Relaxed structures: ZrTi2C3

One point defect at a time was put into ZrTi2C3: C vacancy (next to 6 Ti); C vacancy (next to 3 Ti and 3 Zr); Zr vacancy. The perfect cell has 24 atoms. Its lattice was held, and the atoms relaxed.

A neutral C vacancy (next to 6 Ti) in ZrTi2C3 (P-3m1), 24-atom cell, relaxed in r2SCAN:
{"group": "P-3m1", "cell": {"a": 6.324, "c": 7.708}, "sites": [["C", "2d", "1/3", "2/3", 0.1843], ["C", "3f", 0, 0.5, 0.5], ["C", "6i", 0.1655, 0.3311, 0.8159], ["Ti", "2d", "1/3", "2/3", 0.658], ["Ti", "6i", 0.1732, 0.3464, 0.3343], ["Zr", "1a", 0, 0, 0], ["Zr", "3e", 0, 0.5, 0]]}

A neutral C vacancy (next to 6 Ti) in ZrTi2C3 (P-3m1), 24-atom cell, relaxed in PBE:
{"group": "P-3m1", "cell": {"a": 6.329, "c": 7.711}, "sites": [["C", "2d", "1/3", "2/3", 0.184], ["C", "3f", 0, 0.5, 0.5], ["C", "6i", 0.1656, 0.3312, 0.8158], ["Ti", "2d", "1/3", "2/3", 0.6581], ["Ti", "6i", 0.1731, 0.3463, 0.3344], ["Zr", "1a", 0, 0, 0], ["Zr", "3e", 0, 0.5, 0]]}

A neutral C vacancy (next to 3 Ti and 3 Zr) in ZrTi2C3 (P-3m1), 24-atom cell, relaxed in r2SCAN:
{"group": "P3m1", "cell": {"a": 6.324, "c": 7.708}, "sites": [["C", "1b", "1/3", "2/3", 0.5019], ["C", "1c", "2/3", "1/3", 0.1768], ["C", "3d", 0.1667, 0.3335, 0.1817], ["C", "3d", 0.3306, 0.1653, 0.503], ["C", "3d", 0.5001, 0.0002, 0.819], ["Ti", "1a", 0, 0, 0.3432], ["Ti", "1c", "2/3", "1/3", 0.6617], ["Ti", "3d", 0.1738, 0.3476, 0.6517], ["Ti", "3d", 0.5006, 0.0012, 0.3387], ["Zr", "1b", "1/3", "2/3", 0.9979], ["Zr", "3d", 0.3377, 0.1689, 0.0059]]}

A neutral C vacancy (next to 3 Ti and 3 Zr) in ZrTi2C3 (P-3m1), 24-atom cell, relaxed in PBE:
{"group": "P3m1", "cell": {"a": 6.329, "c": 7.711}, "sites": [["C", "1b", "1/3", "2/3", 0.5015], ["C", "1c", "2/3", "1/3", 0.1768], ["C", "3d", 0.1667, 0.3334, 0.1817], ["C", "3d", 0.3307, 0.1654, 0.5029], ["C", "3d", 0.5001, 0.0002, 0.819], ["Ti", "1a", 0, 0, 0.343], ["Ti", "1c", "2/3", "1/3", 0.6617], ["Ti", "3d", 0.1738, 0.3475, 0.6519], ["Ti", "3d", 0.5006, 0.0012, 0.3388], ["Zr", "1b", "1/3", "2/3", 0.9981], ["Zr", "3d", 0.3377, 0.1689, 0.0058]]}

A neutral Zr vacancy in ZrTi2C3 (P-3m1), 24-atom cell, relaxed in r2SCAN:
{"group": "P-3m1", "cell": {"a": 6.324, "c": 7.708}, "sites": [["C", "1b", 0, 0, 0.5], ["C", "2d", "1/3", "2/3", 0.1779], ["C", "3f", 0, 0.5, 0.5], ["C", "6i", 0.1704, 0.3408, 0.8095], ["Ti", "2d", "1/3", "2/3", 0.6554], ["Ti", "6i", 0.1633, 0.3266, 0.3355], ["Zr", "3e", 0, 0.5, 0]]}

A neutral Zr vacancy in ZrTi2C3 (P-3m1), 24-atom cell, relaxed in PBE:
{"group": "P-3m1", "cell": {"a": 6.329, "c": 7.711}, "sites": [["C", "1b", 0, 0, 0.5], ["C", "2d", "1/3", "2/3", 0.1785], ["C", "3f", 0, 0.5, 0.5], ["C", "6i", 0.1699, 0.3398, 0.8104], ["Ti", "2d", "1/3", "2/3", 0.6556], ["Ti", "6i", 0.1636, 0.3272, 0.3358], ["Zr", "3e", 0, 0.5, 0]]}
